Relaxed structures: Ga8N3As4Sb

In Ga8N3As4Sb, every Ga atom was replaced by B, Al or In. Each began in the structure of Ga8N3As4Sb, and the atoms and the lattice relaxed within its symmetry.

B8N3As4Sb (P3m1), unstable to distortion according to a learned potential, relaxed in PBEsol (VASP) (doubtful: the result may have an error that comes from the set-up or the analysis):
{"group": "P3m1", "cell": {"a": 3.158, "c": 20.925}, "sites": [["As", "1a", 0, 0, 0.2012], ["As", "1a", 0, 0, 0.7278], ["As", "1a", 0, 0, 0.9645], ["As", "1c", "2/3", "1/3", 0.3362], ["B", "1a", 0, 0, 0.1022], ["B", "1a", 0, 0, 0.3721], ["B", "1a", 0, 0, 0.6297], ["B", "1a", 0, 0, 0.8662], ["B", "1c", "2/3", "1/3", 0.0037], ["B", "1c", "2/3", "1/3", 0.2376], ["B", "1c", "2/3", "1/3", 0.5324], ["B", "1c", "2/3", "1/3", 0.7671], ["N", "1c", "2/3", "1/3", 0.0794], ["N", "1c", "2/3", "1/3", 0.6059], ["N", "1c", "2/3", "1/3", 0.8425], ["Sb", "1a", 0, 0, 0.4795]]}

Al8N3As4Sb (P3m1), relaxed in PBEsol (VASP) (doubtful: the result may have an error that comes from the set-up or the analysis):
{"group": "P3m1", "cell": {"a": 3.693, "c": 24.816}, "sites": [["Al", "1a", 0, 0, 0.0948], ["Al", "1a", 0, 0, 0.3731], ["Al", "1a", 0, 0, 0.6312], ["Al", "1a", 0, 0, 0.8632], ["Al", "1c", "2/3", "1/3", 0.0032], ["Al", "1c", "2/3", "1/3", 0.2338], ["Al", "1c", "2/3", "1/3", 0.5385], ["Al", "1c", "2/3", "1/3", 0.7709], ["As", "1a", 0, 0, 0.1943], ["As", "1a", 0, 0, 0.7296], ["As", "1a", 0, 0, 0.9622], ["As", "1c", "2/3", "1/3", 0.3333], ["N", "1c", "2/3", "1/3", 0.0793], ["N", "1c", "2/3", "1/3", 0.6134], ["N", "1c", "2/3", "1/3", 0.8467], ["Sb", "1a", 0, 0, 0.4804]]}

Al8N3As4Sb (P3m1), held on the lattice of Ga8N3As4Sb, relaxed in r2SCAN (VASP) (doubtful: the result may have an error that comes from the set-up or the analysis):
{"group": "P3m1", "cell": {"a": 3.75, "c": 24.927}, "sites": [["Al", "1a", 0, 0, 0.0961], ["Al", "1a", 0, 0, 0.3731], ["Al", "1a", 0, 0, 0.631], ["Al", "1a", 0, 0, 0.8639], ["Al", "1c", "2/3", "1/3", 0.003], ["Al", "1c", "2/3", "1/3", 0.2343], ["Al", "1c", "2/3", "1/3", 0.5366], ["Al", "1c", "2/3", "1/3", 0.7698], ["As", "1a", 0, 0, 0.196], ["As", "1a", 0, 0, 0.7295], ["As", "1a", 0, 0, 0.9631], ["As", "1c", "2/3", "1/3", 0.3346], ["N", "1c", "2/3", "1/3", 0.0788], ["N", "1c", "2/3", "1/3", 0.6117], ["N", "1c", "2/3", "1/3", 0.8454], ["Sb", "1a", 0, 0, 0.4812]]}

Al8N3As4Sb (P3m1), held on the lattice of Ga8N3As4Sb, relaxed in PBEsol (VASP) (doubtful: the result may have an error that comes from the set-up or the analysis):
{"group": "P3m1", "cell": {"a": 3.733, "c": 24.985}, "sites": [["Al", "1a", 0, 0, 0.0948], ["Al", "1a", 0, 0, 0.3729], ["Al", "1a", 0, 0, 0.6313], ["Al", "1a", 0, 0, 0.8634], ["Al", "1c", "2/3", "1/3", 0.0031], ["Al", "1c", "2/3", "1/3", 0.2336], ["Al", "1c", "2/3", "1/3", 0.5382], ["Al", "1c", "2/3", "1/3", 0.7708], ["As", "1a", 0, 0, 0.1947], ["As", "1a", 0, 0, 0.7299], ["As", "1a", 0, 0, 0.9626], ["As", "1c", "2/3", "1/3", 0.3337], ["N", "1c", "2/3", "1/3", 0.0789], ["N", "1c", "2/3", "1/3", 0.6129], ["N", "1c", "2/3", "1/3", 0.8464], ["Sb", "1a", 0, 0, 0.4808]]}
